Relaxed structures: Sc2Rh3In2

In Sc2Rh3In2, every Rh atom was replaced by Cu, Pd or Au. Each began in the structure of Sc2Rh3In2, and the atoms and the lattice relaxed within its symmetry.

Sc2Rh3In2 (R-3m), relaxed in PBEsol (our DFT code):
{"group": "R-3m", "cell": {"a": 4.485, "c": 21.556}, "sites": [["In", "6c", 0, 0, 0.1284], ["Rh", "3a", 0, 0, 0], ["Rh", "6c", 0, 0, 0.2555], ["Sc", "6c", 0, 0, 0.3805]]}

Sc2Rh3In2 (R-3m), relaxed in N12 (VASP):
{"group": "R-3m", "cell": {"a": 4.496, "c": 21.551}, "sites": [["In", "6c", 0, 0, 0.1286], ["Rh", "3a", 0, 0, 0], ["Rh", "6c", 0, 0, 0.2561], ["Sc", "6c", 0, 0, 0.3813]]}

Sc2Rh3In2 (R-3m), relaxed in r2SCAN+SOC (our DFT code):
{"group": "R-3m", "cell": {"a": 4.514, "c": 21.711}, "sites": [["In", "6c", 0, 0, 0.1283], ["Rh", "3a", 0, 0, 0], ["Rh", "6c", 0, 0, 0.255], ["Sc", "6c", 0, 0, 0.3803]]}

Sc2Rh3In2 (R-3m), relaxed in HSE06 (our DFT code):
{"group": "R-3m", "cell": {"a": 4.507, "c": 21.738}, "sites": [["In", "6c", 0, 0, 0.128], ["Rh", "3a", 0, 0, 0], ["Rh", "6c", 0, 0, 0.2554], ["Sc", "6c", 0, 0, 0.38]]}

Sc2Rh3In2 (R-3m), relaxed in HSE12s (our DFT code):
{"group": "R-3m", "cell": {"a": 4.499, "c": 21.725}, "sites": [["In", "6c", 0, 0, 0.1281], ["Rh", "3a", 0, 0, 0], ["Rh", "6c", 0, 0, 0.2554], ["Sc", "6c", 0, 0, 0.3799]]}

Sc2Cu3In2 (R-3m), relaxed in PBEsol (our DFT code):
{"group": "R-3m", "cell": {"a": 4.49, "c": 21.486}, "sites": [["Cu", "3a", 0, 0, 0], ["Cu", "6c", 0, 0, 0.2571], ["In", "6c", 0, 0, 0.13], ["Sc", "6c", 0, 0, 0.3831]]}

Sc2Cu3In2 (R-3m), relaxed in N12 (VASP):
{"group": "R-3m", "cell": {"a": 4.562, "c": 20.931}, "sites": [["Cu", "3a", 0, 0, 0], ["Cu", "6c", 0, 0, 0.2608], ["In", "6c", 0, 0, 0.1307], ["Sc", "6c", 0, 0, 0.3889]]}

Sc2Cu3In2 (R-3m), relaxed in r2SCAN+SOC (our DFT code):
{"group": "R-3m", "cell": {"a": 4.524, "c": 21.658}, "sites": [["Cu", "3a", 0, 0, 0], ["Cu", "6c", 0, 0, 0.2563], ["In", "6c", 0, 0, 0.13], ["Sc", "6c", 0, 0, 0.3826]]}

Sc2Cu3In2 (R-3m), relaxed in HSE06 (our DFT code):
{"group": "R-3m", "cell": {"a": 4.57, "c": 21.69}, "sites": [["Cu", "3a", 0, 0, 0], ["Cu", "6c", 0, 0, 0.2567], ["In", "6c", 0, 0, 0.1302], ["Sc", "6c", 0, 0, 0.3837]]}

Sc2Cu3In2 (R-3m), relaxed in HSE12s (our DFT code):
{"group": "R-3m", "cell": {"a": 4.586, "c": 21.71}, "sites": [["Cu", "3a", 0, 0, 0], ["Cu", "6c", 0, 0, 0.2563], ["In", "6c", 0, 0, 0.1301], ["Sc", "6c", 0, 0, 0.384]]}

Sc2Pd3In2 (R-3m), relaxed in PBEsol (our DFT code):
{"group": "R-3m", "cell": {"a": 4.627, "c": 21.22}, "sites": [["In", "6c", 0, 0, 0.1291], ["Pd", "3a", 0, 0, 0], ["Pd", "6c", 0, 0, 0.2565], ["Sc", "6c", 0, 0, 0.3837]]}

Sc2Pd3In2 (R-3m), relaxed in N12 (VASP):
{"group": "R-3m", "cell": {"a": 4.652, "c": 21.023}, "sites": [["In", "6c", 0, 0, 0.13], ["Pd", "3a", 0, 0, 0], ["Pd", "6c", 0, 0, 0.2589], ["Sc", "6c", 0, 0, 0.3873]]}

Sc2Pd3In2 (R-3m), relaxed in r2SCAN+SOC (our DFT code):
{"group": "R-3m", "cell": {"a": 4.661, "c": 21.384}, "sites": [["In", "6c", 0, 0, 0.1291], ["Pd", "3a", 0, 0, 0], ["Pd", "6c", 0, 0, 0.2559], ["Sc", "6c", 0, 0, 0.3832]]}

Sc2Pd3In2 (R-3m), relaxed in HSE06 (our DFT code):
{"group": "R-3m", "cell": {"a": 4.67, "c": 21.362}, "sites": [["In", "6c", 0, 0, 0.1291], ["Pd", "3a", 0, 0, 0], ["Pd", "6c", 0, 0, 0.2561], ["Sc", "6c", 0, 0, 0.3835]]}

Sc2Pd3In2 (R-3m), relaxed in HSE12s (our DFT code):
{"group": "R-3m", "cell": {"a": 4.671, "c": 21.353}, "sites": [["In", "6c", 0, 0, 0.1292], ["Pd", "3a", 0, 0, 0], ["Pd", "6c", 0, 0, 0.256], ["Sc", "6c", 0, 0, 0.3836]]}

Sc2Au3In2 (R-3m), relaxed in PBEsol (our DFT code):
{"group": "R-3m", "cell": {"a": 4.648, "c": 23.25}, "sites": [["Au", "3a", 0, 0, 0], ["Au", "6c", 0, 0, 0.2553], ["In", "6c", 0, 0, 0.131], ["Sc", "6c", 0, 0, 0.3798]]}

Sc2Au3In2 (R-3m), relaxed in N12 (VASP):
{"group": "R-3m", "cell": {"a": 4.677, "c": 23.08}, "sites": [["Au", "3a", 0, 0, 0], ["Au", "6c", 0, 0, 0.2578], ["In", "6c", 0, 0, 0.1317], ["Sc", "6c", 0, 0, 0.382]]}

Sc2Au3In2 (R-3m), relaxed in r2SCAN+SOC (our DFT code):
{"group": "R-3m", "cell": {"a": 4.65, "c": 23.63}, "sites": [["Au", "3a", 0, 0, 0], ["Au", "6c", 0, 0, 0.2526], ["In", "6c", 0, 0, 0.1307], ["Sc", "6c", 0, 0, 0.3788]]}

Sc2Au3In2 (R-3m), relaxed in HSE06 (our DFT code):
{"group": "R-3m", "cell": {"a": 4.694, "c": 23.5}, "sites": [["Au", "3a", 0, 0, 0], ["Au", "6c", 0, 0, 0.255], ["In", "6c", 0, 0, 0.1317], ["Sc", "6c", 0, 0, 0.379]]}

Sc2Au3In2 (R-3m), relaxed in HSE12s (our DFT code):
{"group": "R-3m", "cell": {"a": 4.688, "c": 23.614}, "sites": [["Au", "3a", 0, 0, 0], ["Au", "6c", 0, 0, 0.2539], ["In", "6c", 0, 0, 0.1315], ["Sc", "6c", 0, 0, 0.3788]]}

Sc2Au3In2 (R-3m), held on the lattice of Sc2Rh3In2, relaxed in r2SCAN (our DFT code):
{"group": "R-3m", "cell": {"a": 4.514, "c": 21.724}, "sites": [["Au", "3a", 0, 0, 0], ["Au", "6c", 0, 0, 0.257], ["In", "6c", 0, 0, 0.1321], ["Sc", "6c", 0, 0, 0.3843]]}

Sc2Au3In2 (R-3m), held on the lattice of Sc2Rh3In2, relaxed in PBEsol (our DFT code):
{"group": "R-3m", "cell": {"a": 4.485, "c": 21.556}, "sites": [["Au", "3a", 0, 0, 0], ["Au", "6c", 0, 0, 0.2584], ["In", "6c", 0, 0, 0.1325], ["Sc", "6c", 0, 0, 0.3857]]}

Sc2Au3In2 (R-3m), held on the lattice of Sc2Rh3In2, relaxed in N12 (VASP):
{"group": "R-3m", "cell": {"a": 4.496, "c": 21.547}, "sites": [["Au", "3a", 0, 0, 0], ["Au", "6c", 0, 0, 0.262], ["In", "6c", 0, 0, 0.1341], ["Sc", "6c", 0, 0, 0.3903]]}

Sc2Au3In2 (R-3m), held on the lattice of Sc2Rh3In2, relaxed in r2SCAN+SOC (our DFT code):
{"group": "R-3m", "cell": {"a": 4.514, "c": 21.712}, "sites": [["Au", "3a", 0, 0, 0], ["Au", "6c", 0, 0, 0.2561], ["In", "6c", 0, 0, 0.1315], ["Sc", "6c", 0, 0, 0.3836]]}

Sc2Au3In2 (R-3m), held on the lattice of Sc2Rh3In2, relaxed in HSE06 (our DFT code):
{"group": "R-3m", "cell": {"a": 4.507, "c": 21.738}, "sites": [["Au", "3a", 0, 0, 0], ["Au", "6c", 0, 0, 0.257], ["In", "6c", 0, 0, 0.1323], ["Sc", "6c", 0, 0, 0.3842]]}

Sc2Au3In2 (R-3m), held on the lattice of Sc2Rh3In2, relaxed in HSE12s (our DFT code):
{"group": "R-3m", "cell": {"a": 4.499, "c": 21.725}, "sites": [["Au", "3a", 0, 0, 0], ["Au", "6c", 0, 0, 0.2566], ["In", "6c", 0, 0, 0.1322], ["Sc", "6c", 0, 0, 0.3841]]}
